Crystal record: W3TaN4 (Pm)

This crystal was modelled from W3MoN4 (Pm; itself made from WN by substitution) by replacing Mo by Ta.

How was it computed?
We optimised the atoms and lattice with plane-wave r2SCAN, keeping the symmetry. We then ran the hybrid HSE06 and the hybrid HISS+SOC on the result. For comparison we relaxed it with PBEsol.

Computing times, on virtual CPUs of a shared AMD EPYC server
Method | k-points | One run
r2SCAN | 8×14×6 | 1.8 min on 1 CPU
PBEsol | 8×14×6 | 88 s on 1 CPU
r2SCAN+SOC | 8×14×6 | 3.7 min on 2 CPUs
HSE06 | 7×11×5 | 2.9 min on 4 CPUs
HISS+SOC | 7×11×5 | 3.3 min on 16 CPUs
One run is the wall time to compute the 8-atom cell from scratch, at fixed geometry with those k-points, plus any analysis of its bands, orbitals and charges, which differs between methods.

HSE06 tends to make a metal's bands too wide and its moments too large, so a GGA is often nearer to measurement. HISS+SOC tends to make a metal's bands too wide and its moments too large, so a GGA is often nearer to measurement. HISS is a doubly range-separated hybrid on PBE, with exact exchange only at middle range. The density of states is a broadened average over interpolated bands, and can be 20% or more from the value at the Fermi level itself.

Where are the atoms?
The crystal is monoclinic (Pm). Its primitive cell in POSCAR format:
W3TaN4
1.0
5.1323 0 -0.0221
0 2.9964 0
-0.027 0 6.2559
N Ta W
4 1 3
Direct
0.3071 0.5 0.0221
0.1887 0 0.5224
0.8471 0 0.0368
0.6608 0.5 0.5378
0.6663 0.5 0.8611
0.3364 0.5 0.3348
0.1636 0 0.8311
0.8299 0 0.354

What is known of its stability?
At 0 K, PBEsol finds an imaginary vibration in a supercell of 160 atoms, which may only come from too few k-points.

What does the calculation predict?
Formation energy (eV/atom): r2SCAN gives −0.290, PBEsol gives −0.351
Volume per atom (Å³): r2SCAN gives 12.03, PBEsol gives 11.87
Bulk modulus (GPa): PBEsol gives 297
Density of states at E_F (states/eV per atom): r2SCAN gives 0.53, HSE06 gives 0.43, PBEsol gives 0.57, HISS+SOC gives 0.36
Shear modulus (GPa): PBEsol gives 66
Debye temperature from elasticity (K): PBEsol gives 324

It has no band gap in r2SCAN, and the states at the Fermi level are mainly W d. It has none in HSE06 or HISS+SOC either. The machine-learned potential PET-MAD-S 1.6 disagrees on the shear modulus, giving 88 GPa.